Relaxed structures: Li2SnO3

A uniaxial stress strained Li2SnO3 along [100]. Positive strain is tensile. Indices refer to the conventional cell of the ordered crystal (Cmmm). The atoms and the rest of the lattice relaxed, so that the only stress is the imposed one.

Li2SnO3 (Cmmm), relaxed in LDA (SIESTA):
{"group": "Cmmm", "cell": {"a": 4.185, "b": 9.445, "c": 3.137}, "sites": [["Li", "4i", 0, 0.1528, 0], ["O", "2d", 0, 0, 0.5], ["O", "4i", 0, 0.356, 0], ["Sn", "2c", 0, 0.5, 0.5]]}

Li2SnO3 (Cmmm), -1.2% uniaxial strain along [100], relaxed in HSE06 (our DFT code):
{"group": "Cmmm", "cell": {"a": 4.097, "b": 9.565, "c": 3.138}, "sites": [["Li", "4i", 0, 0.1567, 0], ["O", "2d", 0, 0, 0.5], ["O", "4i", 0, 0.3592, 0], ["Sn", "2c", 0, 0.5, 0.5]]}

Li2SnO3 (Cmmm), -1.2% uniaxial strain along [100], relaxed in PBEsol (our DFT code):
{"group": "Cmmm", "cell": {"a": 4.126, "b": 9.581, "c": 3.143}, "sites": [["Li", "4i", 0, 0.1553, 0], ["O", "2d", 0, 0, 0.5], ["O", "4i", 0, 0.358, 0], ["Sn", "2c", 0, 0.5, 0.5]]}

Li2SnO3 (Cmmm), -1.2% uniaxial strain along [100], relaxed in r2SCAN (our DFT code):
{"group": "Cmmm", "cell": {"a": 4.109, "b": 9.572, "c": 3.141}, "sites": [["Li", "4i", 0, 0.1565, 0], ["O", "2d", 0, 0, 0.5], ["O", "4i", 0, 0.3586, 0], ["Sn", "2c", 0, 0.5, 0.5]]}

Li2SnO3 (Cmmm), -1.2% uniaxial strain along [100], relaxed in LDA (SIESTA):
{"group": "Cmmm", "cell": {"a": 4.135, "b": 9.489, "c": 3.143}, "sites": [["Li", "4i", 0, 0.1541, 0], ["O", "2d", 0, 0, 0.5], ["O", "4i", 0, 0.3564, 0], ["Sn", "2c", 0, 0.5, 0.5]]}

Li2SnO3 (Cmmm), +1.2% uniaxial strain along [100], relaxed in HSE06 (our DFT code):
{"group": "Cmmm", "cell": {"a": 4.197, "b": 9.465, "c": 3.126}, "sites": [["Li", "4i", 0, 0.154, 0], ["O", "2d", 0, 0, 0.5], ["O", "4i", 0, 0.3584, 0], ["Sn", "2c", 0, 0.5, 0.5]]}

Li2SnO3 (Cmmm), +1.2% uniaxial strain along [100], relaxed in PBEsol (our DFT code):
{"group": "Cmmm", "cell": {"a": 4.226, "b": 9.486, "c": 3.131}, "sites": [["Li", "4i", 0, 0.1527, 0], ["O", "2d", 0, 0, 0.5], ["O", "4i", 0, 0.3571, 0], ["Sn", "2c", 0, 0.5, 0.5]]}

Li2SnO3 (Cmmm), +1.2% uniaxial strain along [100], relaxed in r2SCAN (our DFT code):
{"group": "Cmmm", "cell": {"a": 4.209, "b": 9.475, "c": 3.129}, "sites": [["Li", "4i", 0, 0.1538, 0], ["O", "2d", 0, 0, 0.5], ["O", "4i", 0, 0.3577, 0], ["Sn", "2c", 0, 0.5, 0.5]]}

Li2SnO3 (Cmmm), +1.2% uniaxial strain along [100], relaxed in LDA (SIESTA):
{"group": "Cmmm", "cell": {"a": 4.235, "b": 9.404, "c": 3.132}, "sites": [["Li", "4i", 0, 0.1516, 0], ["O", "2d", 0, 0, 0.5], ["O", "4i", 0, 0.3555, 0], ["Sn", "2c", 0, 0.5, 0.5]]}

Li2SnO3 (Cmmm), +2.4% uniaxial strain along [100], relaxed in HSE06 (our DFT code):
{"group": "Cmmm", "cell": {"a": 4.247, "b": 9.42, "c": 3.12}, "sites": [["Li", "4i", 0, 0.1527, 0], ["O", "2d", 0, 0, 0.5], ["O", "4i", 0, 0.3579, 0], ["Sn", "2c", 0, 0.5, 0.5]]}

Li2SnO3 (Cmmm), +2.4% uniaxial strain along [100], relaxed in PBEsol (our DFT code):
{"group": "Cmmm", "cell": {"a": 4.276, "b": 9.442, "c": 3.125}, "sites": [["Li", "4i", 0, 0.1515, 0], ["O", "2d", 0, 0, 0.5], ["O", "4i", 0, 0.3566, 0], ["Sn", "2c", 0, 0.5, 0.5]]}

Li2SnO3 (Cmmm), +2.4% uniaxial strain along [100], relaxed in r2SCAN (our DFT code):
{"group": "Cmmm", "cell": {"a": 4.259, "b": 9.43, "c": 3.124}, "sites": [["Li", "4i", 0, 0.1526, 0], ["O", "2d", 0, 0, 0.5], ["O", "4i", 0, 0.3573, 0], ["Sn", "2c", 0, 0.5, 0.5]]}

Li2SnO3 (Cmmm), +2.4% uniaxial strain along [100], relaxed in LDA (SIESTA):
{"group": "Cmmm", "cell": {"a": 4.285, "b": 9.364, "c": 3.127}, "sites": [["Li", "4i", 0, 0.1505, 0], ["O", "2d", 0, 0, 0.5], ["O", "4i", 0, 0.3551, 0], ["Sn", "2c", 0, 0.5, 0.5]]}

Li2SnO3 (Cmmm), +2.4% uniaxial strain along [100], other dimensions held, relaxed in HSE06 (our DFT code):
{"group": "Cmmm", "cell": {"a": 4.247, "b": 9.513, "c": 3.132}, "sites": [["Li", "4i", 0, 0.1533, 0], ["O", "2d", 0, 0, 0.5], ["O", "4i", 0, 0.3589, 0], ["Sn", "2c", 0, 0.5, 0.5]]}

Li2SnO3 (Cmmm), +2.4% uniaxial strain along [100], other dimensions held, relaxed in PBEsol (our DFT code):
{"group": "Cmmm", "cell": {"a": 4.276, "b": 9.532, "c": 3.137}, "sites": [["Li", "4i", 0, 0.152, 0], ["O", "2d", 0, 0, 0.5], ["O", "4i", 0, 0.3576, 0], ["Sn", "2c", 0, 0.5, 0.5]]}

Li2SnO3 (Cmmm), +2.4% uniaxial strain along [100], other dimensions held, relaxed in r2SCAN (our DFT code):
{"group": "Cmmm", "cell": {"a": 4.259, "b": 9.522, "c": 3.135}, "sites": [["Li", "4i", 0, 0.1531, 0], ["O", "2d", 0, 0, 0.5], ["O", "4i", 0, 0.3583, 0], ["Sn", "2c", 0, 0.5, 0.5]]}

Li2SnO3 (Cmmm), +2.4% uniaxial strain along [100], other dimensions held, relaxed in LDA (SIESTA):
{"group": "Cmmm", "cell": {"a": 4.285, "b": 9.445, "c": 3.137}, "sites": [["Li", "4i", 0, 0.151, 0], ["O", "2d", 0, 0, 0.5], ["O", "4i", 0, 0.356, 0], ["Sn", "2c", 0, 0.5, 0.5]]}
